Relaxed structures: InP

One point defect at a time was put into InP: P vacancy; P-on-In antisite; H interstitial. The perfect cell has 32 atoms. Its lattice was held, and the atoms relaxed.

A neutral P vacancy in InP (F-43m), 32-atom cell, spin-polarized, relaxed in PBE (GPAW):
{"group": "I-43m", "cell": {"a": 11.894}, "sites": [["In", "8c", 0.1147, 0.1147, 0.8853], ["In", "24g", 0.1254, 0.3738, 0.6262], ["P", "6b", 0, 0, 0.5], ["P", "24g", 0.0001, 0.2472, 0.7528]]}

A neutral P-on-In antisite in InP (F-43m), 32-atom cell, relaxed in PBE (GPAW):
{"group": "I-43m", "cell": {"a": 11.894}, "sites": [["In", "6b", 0, 0, 0.5], ["In", "24g", 0.0007, 0.2484, 0.7516], ["P", "2a", 0, 0, 0], ["P", "8c", 0.1194, 0.1194, 0.1194], ["P", "24g", 0.1246, 0.3743, 0.3743]]}

A neutral H interstitial in InP (F-43m), 32-atom cell, spin-polarized, relaxed in PBE (GPAW):
33
Lattice="5.9468 -5.9468 -5.9468 5.9468 5.9468 5.9468 -5.9468 -5.9468 5.9468" pbc="T T T"
P 4.487 -7.383 -1.537
P 1.503 -4.45 -1.499
P 7.397 -4.411 -1.45
In 2.946 -8.819 -0.101
In 0.016 -5.921 0
In 5.934 -5.93 0.013
In 3 -2.974 -0.016
P 1.45 -1.523 1.438
P -1.471 -10.401 1.481
P 1.499 -7.417 1.476
P 4.466 -4.445 1.481
P 7.45 -1.475 1.476
H 3.901 0.928 2.046
In 0 -8.904 2.947
In 2.998 -5.938 2.948
In 5.963 -2.974 2.947
In 8.929 0.025 2.948
In -2.948 -5.922 2.965
In -0.013 -2.986 2.957
In 2.724 -0.249 3.223
P -1.476 -7.422 4.443
P 4.471 -7.417 4.448
P 1.537 -4.433 4.41
P 4.509 -1.523 4.497
In 0.101 -5.974 5.846
In 5.947 -5.921 5.931
In 3 2.989 5.947
In 2.99 -2.986 5.959
P -1.195 -4.169 7.142
P 1.537 -1.436 7.407
P 4.466 1.492 7.418
In 0.101 -2.872 8.948
P 1.499 1.497 10.39
